Trigonal Mg2SiSe6S from first principles

The starting structure is that of MgPSe3 (R-3), with P replaced by equal parts of Si and S in one ordered arrangement.

Method
Structure relaxed by PBE+D3(BJ) in the program VASP. Also run on that structure: the hybrid HSE06 (VASP) and r2SCAN+D3(BJ) (GPAW).

Computing times, on virtual CPUs of a shared server
Method | k-points | One run
PBE+D3(BJ) (VASP) | 5×5×5 | not given
r2SCAN+D3(BJ) (GPAW) | 5×5×5 | 12 min on 4 CPUs
HSE06 (VASP) | 3×3×3 | not given
One run is the wall time to compute the 10-atom cell from scratch, at fixed geometry with those k-points, plus any analysis of its bands, orbitals and charges, which differs between methods.

The formation energy's elemental references include the S8 molecule.

Structure
The crystal is trigonal (R3). Its primitive cell in JSON:
{"lattice_angstrom": [[3.1923, 1.8431, 6.5537], [-3.1923, 1.8431, 6.5537], [0.0, -3.6861, 6.5537]], "species": ["Mg", "Mg", "Si", "S", "Se", "Se", "Se", "Se", "Se", "Se"], "fractional": [[0.1758, 0.1758, 0.1758], [0.8309, 0.8309, 0.8309], [0.5628, 0.5628, 0.5628], [0.4441, 0.4441, 0.4441], [0.3822, 0.7608, 0.0863], [0.0863, 0.3822, 0.7608], [0.7608, 0.0863, 0.3822], [0.5983, 0.2385, 0.9202], [0.9202, 0.5983, 0.2385], [0.2385, 0.9202, 0.5983]]}

Properties
Property | Method and value
Band gap (eV) | PBE+D3(BJ) gives 0.91, HSE06 gives 1.71, r2SCAN+D3(BJ) gives 1.11
Formation energy (eV/atom) | PBE+D3(BJ) gives −0.533
Volume per atom (Å³) | PBE+D3(BJ) gives 23.14
Bulk modulus (GPa) | PBE+D3(BJ) gives 30

In PBE+D3(BJ) the gap is direct; the valence edge is mainly Se p; the conduction edge is mainly Se p.

Stability
At 0 K, PBE+D3(BJ) finds no imaginary vibration at the zone centre.